La3Fe13B2 (P6/mmm)

The starting structure is that of La3Ni13B2 (Cmmm), with Ni replaced by Fe.

VASP relaxed the atoms and the lattice in PBE, with PBE PAW potentials (B, Fe_pv, La), a 520 eV cutoff, Gaussian smearing of 0.1 eV and 6×6×3 k-points along the computed cell's own vectors. The spins are collinear and spin–orbit coupling is left out, so no moment has an orbital part. An atom's moment is the part within a sphere round it, so the atoms' moments needn't add up to the cell's. In a test, such moments on V to Ni lay typically 0.2 to 0.4 μB from measured ordered moments.

Computing times, on virtual CPUs of a shared server
Method | k-points | Work | Runs | Total CPU time
PBE (VASP) | 6×6×3 | 1 cell of 18 atoms, relaxed | 5 | 30 h
A total includes any relaxation, mostly from another method's geometry, and further runs for band edges, spin states, other properties or references, whose cells and meshes can differ.

The PBE formation energy is against the pure elements, each relaxed by the same method, and has no fitted corrections. In a test on known compounds, such values lay typically 0.05 eV per atom from measured enthalpies, and over 0.18 in one case of ten. It doesn't show whether the crystal is stable against other compounds.

The crystal is hexagonal (P6/mmm). Its 18-atom cell in extended XYZ format, in Å:
18
Lattice="2.5879 -4.4825 0 2.5879 4.4825 0 0 0 11.0574" pbc="T T T"
B 2.588 2.988 0
B 2.588 -2.988 0
Fe 0 0 5.529
Fe 1.294 2.241 5.529
Fe 1.294 -2.241 5.529
Fe 2.588 2.988 7.559
Fe 2.588 -2.988 7.559
Fe 2.588 -2.988 3.498
Fe 2.588 2.988 3.498
Fe 0 0 9.573
Fe 1.294 2.241 9.573
Fe 1.294 -2.241 9.573
Fe 0 0 1.485
Fe 1.294 2.241 1.485
Fe 1.294 -2.241 1.485
La 2.588 0 0
La 2.588 0 7.455
La 2.588 0 3.602

Spin moments in μB, in the same order of atoms:
PBE: −0.14 −0.14 2.34 2.34 2.34 2.44 2.44 2.44 2.44 1.90 1.90 1.90 1.90 1.90 1.90 −0.20 −0.25 −0.25

Net spin moment of the 18-atom cell: PBE gives 26.05 μB
Formation energy: PBE gives −0.054 eV/atom
Volume: PBE gives 14.25 Å³ per atom

In PBE the state given has parallel spins, and no gap or one of under 0.1 eV. Its spins started with sizes of 3 μB on Fe. The crystal was first relaxed from a start with parallel spins, and one other pattern of signs was then tried at that geometry. That ended with much the same moments as the first. An order that wasn't tried may lie lower. The relaxation kept the symmetry of the atoms and their starting spins. Any distortions of under 0.02 Å were then averaged out. The crystal started in the space group Cmmm and ended in P6/mmm.